Computed properties of In3GaTeSe3 (R3m)

The starting structure is that of InSe (R3m), with 1/4 of the In replaced by Ga and 1/4 of the Se replaced by Te in one ordered arrangement.

The geometry is from HSE06+D3 (VASP, 450 eV cutoff) under symmetry constraints. Values from r2SCAN+D3(BJ) (VASP) and the machine-learned potential PET-OMat-S+D3(BJ) follow a separate relaxation.

Computing times, on virtual CPUs of a shared Intel Xeon server
Method | k-points | One run
HSE06+D3 (VASP) | 3×3×3 | 4.7 min on 16 CPUs
r2SCAN+D3(BJ) (VASP) | 7×7×7 | 4.6 min on 2 CPUs
TM (VASP) | 7×7×7 | 9.9 min on 1 CPU
r2SCAN+rVV10 (VASP) | 7×7×7 | 28 min on 1 CPU
PET-OMat-S+D3(BJ) | n/a | under 1 s on 1 CPU
One run is the wall time to compute the 8-atom cell from scratch, at fixed geometry with those k-points, plus any analysis of its bands, orbitals and charges, which differs between methods. Semilocal runs correct the energies, forces and stresses of HSE06+D3 (VASP) for a coarse k-mesh, and a single run's time leaves them out.

Spin-orbit coupling is left out of the properties listed below, though the crystal holds Te. HSE06+D3 (VASP): In tests on layered crystals, this functional mostly had a layer's own lattice within 1%, but put the layers 2 to 3% too far apart. The HSE06+D3 k-mesh is coarse, which can put its gap about 0.1 eV off.

data_In3GaTeSe3
_symmetry_space_group_name_H-M 'R3m'
_symmetry_Int_Tables_number 160
_cell_length_a 4.032
_cell_length_b 4.032
_cell_length_c 51.544
_cell_angle_alpha 90
_cell_angle_beta 90
_cell_angle_gamma 120
loop_
_atom_site_label
_atom_site_fract_x
_atom_site_fract_y
_atom_site_fract_z
Ga1 0 0 0.0002
Se1 0 0 0.6869
Se2 0 0 0.5917
Se3 0 0 0.0845
In1 0 0 0.9492
In2 0 0 0.442
In3 0 0 0.4959
Te1 0 0 0.192

At 0 K, PET-OMat-S+D3(BJ) finds no imaginary vibration in a supercell of 32 atoms.

Property | HSE06+D3 | r2SCAN+D3(BJ) | PET-OMat-S+D3(BJ)
Band gap (eV) | 0.89 | 0.48 | n/a
Formation energy (eV/atom) | n/a | −0.568 | −0.418
Volume per atom (Å³) | 30.24 | 29.70 | 29.42
Bulk modulus (GPa) | n/a | n/a | 27
Harmonic-mean electron mass (m_e) | n/a | 0.106 | n/a

In HSE06+D3 the gap is direct; the conduction edge is mainly Ga s, Se s and In s. Local-orbital PBEsol+D3(BJ) in the program SIESTA disagrees on the band gap, giving 0.20 eV.